Computed properties of KCoSe2 (R-3m)

KCoSe2 was modelled from KIrSe2 (R-3m) by replacing Ir by Co.

Method
Our DFT code relaxed the cell in r2SCAN, with our DFT code's soft PAW datasets, plane waves to 500 eV, Gaussian smearing of 0.1 eV. That geometry also served for G0W0@HSE06 (VASP). A copy was also relaxed with PBEsol (our DFT code).

Computing times, on virtual CPUs of a shared AMD EPYC server
Method | k-points | One run
r2SCAN (our DFT code) | 11×11×11 | 66 s on 1 CPU
PBEsol (our DFT code) | 11×11×11 | 34 s on 1 CPU
LAK (VASP) | 11×11×11 | not given
HISS (our DFT code) | 4×4×4 | 34 s on 1 CPU
HSE06 (our DFT code) | 10×10×10 | 1.9 min on 12 CPUs
G0W0@HSE06 (VASP) | 4×4×4 | not given
QSGW (VASP) | 3×3×3 | not given
RPA@r2SCAN (VASP) | n/a | not given
PBEsol+DMFT (w2dynamics) | 10×10×10 | not given
One run is the wall time to compute the 4-atom cell from scratch, at fixed geometry with those k-points, plus any analysis of its bands, orbitals and charges, which differs between methods. Semilocal runs correct the energies, forces and stresses of HISS (our DFT code) for a coarse k-mesh, and a single run's time leaves them out. The RPA's time for a cell covers about twenty starts of its program, on the primitive cell and several k-meshes, which count as one run. DMFT's k-points and times are for primitive cells, which can have fewer atoms, and one run covers its bands and all the iterations of its loop.

The G0W0@HSE06 gap is rough, as its basis and k-mesh aren't fully converged. The properties listed below are for a state with no moment on Co.

Structure
data_KCoSe2
_symmetry_space_group_name_H-M 'R-3m'
_symmetry_Int_Tables_number 166
_cell_length_a 3.679
_cell_length_b 3.679
_cell_length_c 21.722
_cell_angle_alpha 90
_cell_angle_beta 90
_cell_angle_gamma 120
loop_
_atom_site_label
_atom_site_fract_x
_atom_site_fract_y
_atom_site_fract_z
K1 0 0 0
Se1 0 0 0.2218
Co1 0 0 0.5

Stability
At 0 K, r2SCAN finds no imaginary vibration at the zone centre. The RPA's numerical error is about 5 meV per atom in a crystal with a clear gap and 15 in one without, or at times three times that, so it doesn't resolve smaller differences. Its formation energies count from magnetic elements whose own energies can be 0.1 to 0.2 eV per atom off. In RPA@r2SCAN (VASP), at the r2SCAN geometry, this crystal's formation energy from the elements is −0.691 eV/atom.

Properties
Property | Method and value
Band gap (eV) | r2SCAN gives 0.98, G0W0@HSE06 gives 2.32, PBEsol gives 0.49
Formation energy (eV/atom) | r2SCAN gives −0.696, PBEsol gives −0.602
Volume per atom (Å³) | r2SCAN gives 21.22, PBEsol gives 20.53
Bulk modulus (GPa) | PBEsol gives 60
Harmonic-mean electron mass (m_e) | r2SCAN gives 0.423, PBEsol gives 0.318

In r2SCAN the gap is indirect; the valence edge is mainly Se p; the conduction edge is mainly Co d. QSGW tends to overestimate gaps. The self-consistent QSGW in the program VASP gives a band gap of 2.28 eV. Dynamical mean-field theory (PBEsol+DMFT in w2dynamics; U = 7.3 eV and J = 0.88 eV on Co d; a static U of 3 eV on Se p) describes the paramagnet at 600 K. Such results depend on U and J, and a gap is typically 0.6 eV off. The paramagnet is an insulator, whose states are 73% Co d just below the gap and 47% just above. It has a gap of about 0.7 eV and no large unscreened d moment.